Relaxed structures: Nb3VC2N2

Films of Nb3VC2N2 with (11-20) faces were cut to different thicknesses. Each has the bulk's composition, and bare surfaces. The in-plane lattice was held at the bulk's, and all atoms relaxed.

The (11-20) surface of Nb3VC2N2 (P-6m2), 3.6 Å film, relaxed in PBE (Quantum ESPRESSO):
16
Lattice="8.61 0 0 0 6.3006 0 0 0 14.8153" pbc="T T F"
N 6.705 5.244 6.144
N 2.4 5.24 6.249
Nb 0.298 5.115 6.366
Nb 4.502 5.115 6.366
C 0.32 3.156 6.802
C 4.48 3.156 6.802
Nb 6.705 3.257 7.003
V 2.4 3.319 7.066
V 2.4 0.169 7.749
Nb 6.705 0.106 7.812
C 0.32 0.006 8.013
C 4.48 0.006 8.013
Nb 0.298 1.965 8.449
Nb 4.502 1.965 8.449
N 2.4 2.09 8.566
N 6.705 2.094 8.671

The (11-20) surface of Nb3VC2N2 (P-6m2), 5.4 Å film, relaxed in PBE (Quantum ESPRESSO):
24
Lattice="8.61 0 0 0 6.3006 0 0 0 16.6307" pbc="T T F"
N 2.4 5.38 6.294
N 6.705 5.353 6.326
Nb 0.347 5.252 6.416
Nb 4.453 5.252 6.416
C 0.313 3.238 6.652
C 4.487 3.238 6.652
Nb 6.705 3.372 6.861
V 2.4 3.475 7.051
N 2.4 1.866 8.315
N 6.705 1.868 8.315
Nb 0.363 1.972 8.315
Nb 4.437 1.972 8.315
V 2.4 5.893 8.315
C 0.31 6.031 8.315
C 4.49 6.031 8.315
Nb 6.705 6.061 8.315
V 2.4 3.475 9.579
Nb 6.705 3.372 9.769
C 0.313 3.238 9.979
C 4.487 3.238 9.979
Nb 0.347 5.252 10.215
Nb 4.453 5.252 10.215
N 2.4 5.38 10.337
N 6.705 5.353 10.305

The (11-20) surface of Nb3VC2N2 (P-6m2), 7.3 Å film, relaxed in PBE (Quantum ESPRESSO):
32
Lattice="8.61 0 0 0 6.3006 0 0 0 18.446" pbc="T T F"
N 6.705 5.383 6.317
N 2.4 5.361 6.432
Nb 0.309 5.265 6.494
Nb 4.491 5.265 6.494
C 0.33 3.238 6.567
C 4.47 3.238 6.567
Nb 6.705 3.38 6.752
V 2.4 3.437 6.925
Nb 0.306 2.001 8.287
N 2.4 2.025 8.326
Nb 4.494 2.001 8.287
N 6.705 1.988 8.272
Nb 6.705 6.146 8.336
C 0.308 6.156 8.339
C 4.492 6.156 8.339
V 2.4 6.168 8.356
C 0.308 3.006 10.107
V 2.4 3.017 10.09
C 4.492 3.006 10.107
Nb 6.705 2.996 10.11
N 2.4 5.175 10.12
N 6.705 5.138 10.174
Nb 0.306 5.151 10.159
Nb 4.494 5.151 10.159
V 2.4 0.286 11.521
Nb 6.705 0.229 11.694
C 0.33 0.088 11.879
C 4.47 0.088 11.879
Nb 0.309 2.114 11.952
Nb 4.491 2.114 11.952
N 2.4 2.21 12.015
N 6.705 2.233 12.129

The (11-20) surface of Nb3VC2N2 (P-6m2), 9.1 Å film, relaxed in PBE (Quantum ESPRESSO):
40
Lattice="8.61 0 0 0 6.3006 0 0 0 20.2614" pbc="T T F"
N 6.705 5.403 6.332
N 2.4 5.427 6.385
Nb 0.328 5.303 6.453
Nb 4.472 5.303 6.453
C 0.332 3.287 6.619
C 4.468 3.287 6.619
Nb 6.705 3.394 6.778
V 2.4 3.501 6.999
Nb 0.325 2.02 8.304
N 2.4 2.01 8.344
Nb 4.475 2.02 8.304
N 6.705 2 8.286
V 2.4 6.121 8.334
C 0.312 6.163 8.299
C 4.488 6.163 8.299
Nb 6.705 6.178 8.295
C 0.307 3.024 10.131
C 4.493 3.024 10.131
V 2.4 3.121 10.131
Nb 6.705 3.082 10.131
N 2.4 5.142 10.131
Nb 0.308 5.154 10.131
Nb 4.492 5.154 10.131
N 6.705 5.159 10.131
N 2.4 2.01 11.917
V 2.4 6.121 11.928
Nb 0.325 2.02 11.958
Nb 4.475 2.02 11.958
N 6.705 2 11.976
C 0.312 6.163 11.963
C 4.488 6.163 11.963
Nb 6.705 6.178 11.966
V 2.4 3.501 13.263
Nb 6.705 3.394 13.483
C 0.332 3.287 13.643
C 4.468 3.287 13.643
Nb 0.328 5.303 13.808
Nb 4.472 5.303 13.808
N 2.4 5.427 13.877
N 6.705 5.403 13.929
